Relaxed structures: PtPdSe4

Superlattices of PtPdSe4 and PtPdTe4 were built with (010) interfaces. Each has n planes of Se and then n of Te, and n was varied. Indices refer to the conventional cell of the ordered crystal (P2/m). On the hexagonal axes of the simpler crystal in which Pd and Pt aren't told apart, (010) is of the type {11-20}. Each stands free: its atoms and lattice relaxed, so the two kinds of layer share one in-plane lattice. The two pure crystals are given unstrained, in the same structure.

PtPdSe4 (P2/m), relaxed in PBEsol (VASP):
{"group": "P2/m", "cell": {"a": 4.778, "b": 3.758, "c": 6.518, "beta": 90.25}, "sites": [["Pd", "1f", 0, 0.5, 0.5], ["Pt", "1a", 0, 0, 0], ["Se", "2m", 0.2622, 0, 0.3326], ["Se", "2n", 0.27, 0.5, 0.8378]]}

PtPdTe2Se2 (P2/m), 1 + 1 superlattice, relaxed in PBEsol (VASP):
{"group": "P2/m", "cell": {"a": 5.007, "b": 3.911, "c": 6.747, "beta": 91.95}, "sites": [["Pd", "1f", 0, 0.5, 0.5], ["Pt", "1a", 0, 0, 0], ["Se", "2m", 0.2313, 0, 0.676], ["Te", "2n", 0.2941, 0.5, 0.1681]]}

PtPdTe2Se2 (P2), 2 + 2 superlattice, relaxed in PBEsol (VASP):
{"group": "P2", "cell": {"a": 4.997, "b": 7.786, "c": 6.778, "beta": 91.15}, "sites": [["Pd", "1b", 0, 0.2388, 0.5], ["Pd", "1b", 0, 0.759, 0.5], ["Pt", "1a", 0, 0.0089, 0], ["Pt", "1a", 0, 0.4931, 0], ["Se", "2e", 0.2515, 0.0013, 0.6807], ["Se", "2e", 0.257, 0.25, 0.1712], ["Te", "2e", 0.2666, 0.496, 0.6669], ["Te", "2e", 0.2746, 0.7529, 0.1663]]}

PtPdTe4 (P2/m), relaxed in PBEsol (VASP):
{"group": "P2/m", "cell": {"a": 5.109, "b": 4.042, "c": 6.999, "beta": 90.22}, "sites": [["Pd", "1f", 0, 0.5, 0.5], ["Pt", "1a", 0, 0, 0], ["Te", "2m", 0.2615, 0, 0.3328], ["Te", "2n", 0.2675, 0.5, 0.8369]]}
